Tetragonal MgScSe2 from first principles

The starting structure is a calculated one from the Alexandria database (agm003182862).

We optimised the atoms and lattice with plane-wave PBEsol in our DFT code, keeping the symmetry. For comparison we relaxed it with the machine-learned potential PET-OMat-S.

Computing times, on virtual CPUs of a shared AMD EPYC server
Method | k-points | One run
PBEsol (our DFT code) | 10×10×7 | 21 s on 1 CPU
r2SCAN (our DFT code) | 10×10×7 | 23 s on 1 CPU
MS1 (VASP) | 10×10×7 | not given
HSE06 (our DFT code) | 8×8×6 | 89 s on 2 CPUs
HISS (our DFT code) | 8×8×6 | 1.8 min on 2 CPUs
RPA@r2SCAN (VASP) | n/a | not given
PET-OMat-S | n/a | under 1 s on 1 CPU
One run is the wall time to compute the 4-atom cell from scratch, at fixed geometry with those k-points, plus any analysis of its bands, orbitals and charges, which differs between methods. The RPA's time for a cell covers about twenty starts of its program, on the primitive cell and several k-meshes, which count as one run.

The plasma energy is the unscreened one, from the bands' slopes on the Fermi surface, which was sampled on a fine grid of its own, and not on the k-mesh. It is not the plasmon's energy, which is shifted by transitions between bands. Among metals that have been measured, Drude fits to optical data mostly come within 10% of such values for simple and noble metals. They are up to about 40% lower for transition metals and their compounds, and lower still for strongly correlated ones. The mean over directions is a root mean square. The product ρλ of resistivity and mean free path follows from the Fermi surface alone, which was sampled on a fine grid of its own, and not on the k-mesh. It assumes one mean free path λ for all electrons, and gives neither ρ nor λ by itself. The smaller it is, the less resistivity a thin film's or wire's surfaces add. As a guide to real films it is rough: among metals that have been measured, fits to resistivity against thickness match it for some, and are larger for most, at times tenfold. The mean over directions is a harmonic one.

Tetragonal, P4/mmm (No. 123), with a = 3.826 Å, c = 5.480 Å
Mg 1a (0, 0, 0)
Sc 1d (1/2, 1/2, 1/2)
Se 1b (0, 0, 1/2), 1c (1/2, 1/2, 0)

Property | PBEsol | PET-OMat-S
Formation energy (eV/atom) | −1.410 | −1.353
Volume per atom (Å³) | 20.05 | 20.87
Drude plasma energy (mean over directions), in eV | 4.57 | n/a
Resistivity times mean free path, ρλ (mean over directions), in 10⁻¹⁶ Ω m² | 15.0 | n/a

It has no band gap in PBEsol, and the states at the Fermi level are mainly Sc d. It has none in HSE06 or HISS either.

At 0 K, PBEsol finds an imaginary vibration in a supercell of 192 atoms, which may only come from too few k-points, though PBEsol in the program Quantum ESPRESSO finds no imaginary vibration at the zone centre. The RPA's numerical error is about 5 meV per atom in a crystal with a clear gap and 15 in one without, or at times three times that, so it doesn't resolve smaller differences. In RPA@r2SCAN (VASP), at the PBEsol geometry and so with some strain energy, this crystal's formation energy from the elements is −1.561 eV/atom.